Relaxed structures: Ca2PbCl6

The Ca and Pb atoms of Ca2PbCl6 were arranged in different patterns on the sites that they share. All patterns used one cell of 18 atoms with 6 of these sites, and the atoms and the lattice relaxed.

Ca2PbCl6 (P-31m), P-31m order with 67% unlike pairs, relaxed in HSE06+D3 (VASP):
{"group": "P-31m", "cell": {"a": 7.258, "c": 5.888}, "sites": [["Ca", "2c", "1/3", "2/3", 0], ["Cl", "6k", 0, 0.3479, 0.2402], ["Pb", "1a", 0, 0, 0]]}

Ca2PbCl6 (P-31m), P-31m order with 67% unlike pairs, relaxed in rev-vdW-DF2 (VASP):
{"group": "P-31m", "cell": {"a": 7.204, "c": 5.746}, "sites": [["Ca", "2c", "1/3", "2/3", 0], ["Cl", "6k", 0, 0.3495, 0.2503], ["Pb", "1a", 0, 0, 0]]}

Ca2PbCl6 (P-31m), P-31m order with 67% unlike pairs, relaxed in r2SCAN+D3(BJ) (VASP):
{"group": "P-31m", "cell": {"a": 7.212, "c": 5.742}, "sites": [["Ca", "2c", "1/3", "2/3", 0], ["Cl", "6k", 0, 0.3484, 0.2485], ["Pb", "1a", 0, 0, 0]]}

Ca2PbCl6 (P-31c), relaxed in rev-vdW-DF2 (VASP):
{"group": "P-31c", "cell": {"a": 7.204, "c": 11.439}, "sites": [["Ca", "2a", 0, 0, 0.25], ["Ca", "2d", "1/3", "2/3", 0.75], ["Cl", "12i", 0.0173, 0.3339, 0.8757], ["Pb", "2c", "1/3", "2/3", 0.25]]}

Ca2PbCl6 (P-31c), relaxed in r2SCAN+D3(BJ) (VASP):
{"group": "P-31c", "cell": {"a": 7.212, "c": 11.435}, "sites": [["Ca", "2a", 0, 0, 0.25], ["Ca", "2d", "1/3", "2/3", 0.75], ["Cl", "12i", 0.0161, 0.3338, 0.8747], ["Pb", "2c", "1/3", "2/3", 0.25]]}

Ca2PbCl6 (P-31m), P-31m order with 33% unlike pairs, relaxed in HSE06+D3 (VASP):
{"group": "P-31m", "cell": {"a": 7.255, "c": 11.762}, "sites": [["Ca", "1a", 0, 0, 0], ["Ca", "1b", 0, 0, 0.5], ["Ca", "2c", "1/3", "2/3", 0], ["Cl", "6k", 0, 0.3173, 0.6264], ["Cl", "6k", 0, 0.3337, 0.1149], ["Pb", "2d", "1/3", "2/3", 0.5]]}

Ca2PbCl6 (P-31m), P-31m order with 33% unlike pairs, relaxed in rev-vdW-DF2 (VASP):
{"group": "P-31m", "cell": {"a": 7.2, "c": 11.476}, "sites": [["Ca", "1a", 0, 0, 0], ["Ca", "1b", 0, 0, 0.5], ["Ca", "2c", "1/3", "2/3", 0], ["Cl", "6k", 0, 0.3155, 0.6326], ["Cl", "6k", 0, 0.3339, 0.1192], ["Pb", "2d", "1/3", "2/3", 0.5]]}

Ca2PbCl6 (P-31m), P-31m order with 33% unlike pairs, relaxed in r2SCAN+D3(BJ) (VASP):
{"group": "P-31m", "cell": {"a": 7.207, "c": 11.477}, "sites": [["Ca", "1a", 0, 0, 0], ["Ca", "1b", 0, 0, 0.5], ["Ca", "2c", "1/3", "2/3", 0], ["Cl", "6k", 0, 0.3165, 0.6311], ["Cl", "6k", 0, 0.3339, 0.1187], ["Pb", "2d", "1/3", "2/3", 0.5]]}
